Relaxed structures: NiSi

In NiSi, one Si atom in 16 was replaced by Be, Ti or Ru. All runs used one cell of 32 atoms, in which the atoms and the lattice relaxed.

Be substituting for Si in NiSi (P213), 1 in 16, relaxed in r2SCAN:
{"group": "R3", "cell": {"a": 12.556, "c": 7.696}, "sites": [["Be", "3a", 0, 0, 0.9007], ["Ni", "3a", 0, 0, 0.6006], ["Ni", "9b", 0.0162, 0.1329, 0.1348], ["Ni", "9b", 0.0168, 0.6357, 0.1332], ["Ni", "9b", 0.0337, 0.2168, 0.467], ["Ni", "9b", 0.1664, 0.8328, 0.9339], ["Ni", "9b", 0.1804, 0.4644, 0.4642], ["Si", "9b", 0.0011, 0.501, 0.9034], ["Si", "9b", 0.0485, 0.8537, 0.7035], ["Si", "9b", 0.0525, 0.3534, 0.699], ["Si", "9b", 0.1341, 0.1157, 0.3661], ["Si", "9b", 0.1521, 0.6984, 0.6943]]}

Be substituting for Si in NiSi (P213), 1 in 16, relaxed in PBEsol:
{"group": "R3", "cell": {"a": 12.563, "c": 7.701}, "sites": [["Be", "3a", 0, 0, 0.9012], ["Ni", "3a", 0, 0, 0.6009], ["Ni", "9b", 0.0163, 0.1327, 0.1344], ["Ni", "9b", 0.0168, 0.6356, 0.1333], ["Ni", "9b", 0.0338, 0.2168, 0.4671], ["Ni", "9b", 0.1664, 0.8328, 0.9338], ["Ni", "9b", 0.1807, 0.4647, 0.4643], ["Si", "9b", 0.0011, 0.501, 0.9039], ["Si", "9b", 0.0487, 0.8541, 0.7034], ["Si", "9b", 0.0527, 0.3537, 0.699], ["Si", "9b", 0.1342, 0.1155, 0.366], ["Si", "9b", 0.1519, 0.6984, 0.6942]]}

Ti substituting for Si in NiSi (P213), 1 in 16, relaxed in r2SCAN:
{"group": "R3", "cell": {"a": 12.527, "c": 7.959}, "sites": [["Ni", "3a", 0, 0, 0.5799], ["Ni", "9b", 0.0075, 0.505, 0.5995], ["Ni", "9b", 0.0146, 0.6385, 0.132], ["Ni", "9b", 0.0175, 0.136, 0.1603], ["Ni", "9b", 0.0348, 0.2192, 0.4641], ["Ni", "9b", 0.1747, 0.4557, 0.4525], ["Si", "9b", 0.001, 0.5025, 0.9012], ["Si", "9b", 0.0492, 0.8556, 0.698], ["Si", "9b", 0.0565, 0.3572, 0.6944], ["Si", "9b", 0.1407, 0.1195, 0.3728], ["Si", "9b", 0.1566, 0.704, 0.6962], ["Ti", "3a", 0, 0, 0.907]]}

Ti substituting for Si in NiSi (P213), 1 in 16, relaxed in PBEsol:
{"group": "R3", "cell": {"a": 12.534, "c": 7.952}, "sites": [["Ni", "3a", 0, 0, 0.5803], ["Ni", "9b", 0.0069, 0.5048, 0.5985], ["Ni", "9b", 0.0148, 0.6389, 0.1314], ["Ni", "9b", 0.0176, 0.1358, 0.1596], ["Ni", "9b", 0.0348, 0.2187, 0.465], ["Ni", "9b", 0.1743, 0.455, 0.4535], ["Si", "9b", 0.0012, 0.5026, 0.9018], ["Si", "9b", 0.049, 0.8565, 0.6991], ["Si", "9b", 0.056, 0.3575, 0.695], ["Si", "9b", 0.1405, 0.1192, 0.3722], ["Si", "9b", 0.1565, 0.7035, 0.6949], ["Ti", "3a", 0, 0, 0.9071]]}

Ru substituting for Si in NiSi (P213), 1 in 16, relaxed in r2SCAN:
{"group": "R3", "cell": {"a": 12.609, "c": 7.863}, "sites": [["Ni", "3a", 0, 0, 0.5648], ["Ni", "9b", 0.0009, 0.5002, 0.6036], ["Ni", "9b", 0.017, 0.1407, 0.1589], ["Ni", "9b", 0.0297, 0.6957, 0.4485], ["Ni", "9b", 0.0303, 0.2118, 0.4732], ["Ni", "9b", 0.1681, 0.4425, 0.4554], ["Ru", "3a", 0, 0, 0.8966], ["Si", "9b", 0.0026, 0.5101, 0.9027], ["Si", "9b", 0.0511, 0.8721, 0.7157], ["Si", "9b", 0.0551, 0.3569, 0.6994], ["Si", "9b", 0.1437, 0.1261, 0.3691], ["Si", "9b", 0.164, 0.6974, 0.6863]]}

Ru substituting for Si in NiSi (P213), 1 in 16, relaxed in PBEsol:
{"group": "R3", "cell": {"a": 12.591, "c": 7.875}, "sites": [["Ni", "3a", 0, 0, 0.5662], ["Ni", "9b", 0.0004, 0.5002, 0.6033], ["Ni", "9b", 0.0173, 0.1403, 0.1587], ["Ni", "9b", 0.0296, 0.6963, 0.4491], ["Ni", "9b", 0.0304, 0.212, 0.4734], ["Ni", "9b", 0.1684, 0.4426, 0.4555], ["Ru", "3a", 0, 0, 0.8969], ["Si", "9b", 0.0024, 0.5098, 0.9027], ["Si", "9b", 0.0517, 0.8722, 0.7153], ["Si", "9b", 0.0551, 0.3573, 0.6993], ["Si", "9b", 0.1428, 0.1252, 0.3692], ["Si", "9b", 0.1638, 0.6978, 0.6858]]}
